Relaxed structures: Zr4MoC5

The amount of Se in Zr4MoC5 was varied, by putting it in place of one C atom (site 3 of 3) in cells of 30 and 10 atoms. In each cell the atoms and the lattice relaxed.

Se substituting for C (site 3 of 3) in Zr4MoC5 (R-3m), 6.67% Se, relaxed in PBE (VASP):
30
Lattice="4.9886 2.8802 -0.0002 0.0002 -5.7608 0.0001 -1.6624 -0.9598 -13.5898" pbc="T T T"
C -0.002 -3.839 -13.574
C 1.664 -0.963 -13.574
C 3.329 1.922 -13.559
Zr 1.669 -2.884 -12.223
Zr -0.003 -0.002 -12.223
Zr 3.326 0.007 -12.223
C 0.018 -1.93 -10.816
C 3.327 -1.9 -10.816
C 1.646 0.95 -10.818
Zr 0.001 -3.84 -9.564
Zr 1.664 -0.96 -9.564
Zr 3.327 1.921 -9.412
C 1.681 -2.89 -8.092
C -0.017 -0.01 -8.092
C 3.326 0.02 -8.092
Mo 0.362 -2.129 -6.855
Mo 3.326 -1.503 -6.855
Mo 1.301 0.751 -6.853
Se 3.326 1.92 -5.753
C -0.001 -3.841 -5.54
C 1.662 -0.961 -5.541
Zr 1.582 -2.834 -4.011
Zr 3.326 -0.094 -4.012
Zr 0.08 0.046 -4.008
C -0.01 -1.915 -2.739
C 3.326 -1.932 -2.739
C 1.672 0.966 -2.738
Zr 0 -3.837 -1.307
Zr 1.666 -0.962 -1.308
Zr 3.323 1.918 -1.333

Se substituting for C (site 3 of 3) in Zr4MoC5 (R-3m), 20% Se, relaxed in PBE (VASP):
10
Lattice="-1.671 -2.8942 0 3.342 0 0 -1.671 0.9647 14.4591" pbc="T T T"
C 0 0 0.106
Zr 0 -1.929 1.488
C 1.671 -0.965 2.832
Zr 0 0 4.14
C 0 -1.929 5.635
Mo 1.671 -0.965 6.529
Se 0 0 8.607
Zr 0 -1.929 10.642
C -1.671 -0.965 11.805
Zr 0 0 13.282

Se substituting for C (site 3 of 3) in Zr4MoC5 (R-3m), 20% Se, relaxed in r2SCAN (VASP):
10
Lattice="-1.6755 -2.902 0 3.3509 0 0 -1.6755 0.9673 14.3645" pbc="T T T"
C 0 0 0.093
Zr 0 -1.935 1.485
C 1.675 -0.967 2.82
Zr 0 0 4.131
C 0 -1.935 5.63
Mo 1.675 -0.967 6.496
Se 0 0 8.555
Zr 0 -1.935 10.545
C -1.675 -0.967 11.7
Zr 0 0 13.186
